Relaxed structures: TiCoSi

A uniaxial stress strained TiCoSi along [010]. Positive strain is tensile. Indices refer to the conventional cell of the ordered crystal (Pnma). The atoms and the rest of the lattice relaxed, so that the only stress is the imposed one.

TiCoSi (Pnma), -3% uniaxial strain along [010], relaxed in PBE (GPAW):
{"group": "Pnma", "cell": {"a": 6.173, "b": 3.601, "c": 6.987}, "sites": [["Co", "4c", 0.1446, 0.25, 0.432], ["Si", "4c", 0.2275, 0.75, 0.6156], ["Ti", "4c", 0.0194, 0.25, 0.8124]]}

TiCoSi (Pnma), -3% uniaxial strain along [010], relaxed in LDA (SIESTA):
{"group": "Pnma", "cell": {"a": 6.062, "b": 3.544, "c": 6.841}, "sites": [["Co", "4c", 0.1442, 0.25, 0.4321], ["Si", "4c", 0.2272, 0.75, 0.615], ["Ti", "4c", 0.0183, 0.25, 0.8117]]}

TiCoSi (Pnma), -1.5% uniaxial strain along [010], relaxed in PBE (GPAW):
{"group": "Pnma", "cell": {"a": 6.145, "b": 3.657, "c": 6.943}, "sites": [["Co", "4c", 0.1453, 0.25, 0.4334], ["Si", "4c", 0.2273, 0.75, 0.615], ["Ti", "4c", 0.0177, 0.25, 0.8108]]}

TiCoSi (Pnma), -1.5% uniaxial strain along [010], relaxed in LDA (SIESTA):
{"group": "Pnma", "cell": {"a": 6.035, "b": 3.599, "c": 6.797}, "sites": [["Co", "4c", 0.1448, 0.25, 0.4335], ["Si", "4c", 0.2271, 0.75, 0.6143], ["Ti", "4c", 0.0164, 0.25, 0.8098]]}

TiCoSi (Pnma), +1.5% uniaxial strain along [010], relaxed in PBE (GPAW):
{"group": "Pnma", "cell": {"a": 6.096, "b": 3.768, "c": 6.866}, "sites": [["Co", "4c", 0.1464, 0.25, 0.4358], ["Si", "4c", 0.2272, 0.75, 0.6136], ["Ti", "4c", 0.0139, 0.25, 0.8077]]}

TiCoSi (Pnma), +1.5% uniaxial strain along [010], relaxed in LDA (SIESTA):
{"group": "Pnma", "cell": {"a": 5.988, "b": 3.708, "c": 6.718}, "sites": [["Co", "4c", 0.1459, 0.25, 0.4358], ["Si", "4c", 0.2272, 0.75, 0.6126], ["Ti", "4c", 0.0121, 0.25, 0.8061]]}

TiCoSi (Pnma), +3% uniaxial strain along [010], relaxed in PBE (GPAW):
{"group": "Pnma", "cell": {"a": 6.077, "b": 3.824, "c": 6.827}, "sites": [["Co", "4c", 0.1467, 0.25, 0.4366], ["Si", "4c", 0.2273, 0.75, 0.6124], ["Ti", "4c", 0.0115, 0.25, 0.8057]]}

TiCoSi (Pnma), +3% uniaxial strain along [010], relaxed in LDA (SIESTA):
{"group": "Pnma", "cell": {"a": 5.969, "b": 3.763, "c": 6.681}, "sites": [["Co", "4c", 0.1463, 0.25, 0.4365], ["Si", "4c", 0.2274, 0.75, 0.6114], ["Ti", "4c", 0.0095, 0.25, 0.8039]]}

TiCoSi (Pnma), +3% uniaxial strain along [010], other dimensions held, relaxed in PBE (GPAW):
{"group": "Pnma", "cell": {"a": 6.12, "b": 3.824, "c": 6.903}, "sites": [["Co", "4c", 0.1463, 0.25, 0.4361], ["Si", "4c", 0.2272, 0.75, 0.6127], ["Ti", "4c", 0.0127, 0.25, 0.806]]}

TiCoSi (Pnma), +3% uniaxial strain along [010], other dimensions held, relaxed in LDA (SIESTA):
{"group": "Pnma", "cell": {"a": 6.011, "b": 3.763, "c": 6.758}, "sites": [["Co", "4c", 0.1458, 0.25, 0.4359], ["Si", "4c", 0.2273, 0.75, 0.6115], ["Ti", "4c", 0.0109, 0.25, 0.804]]}
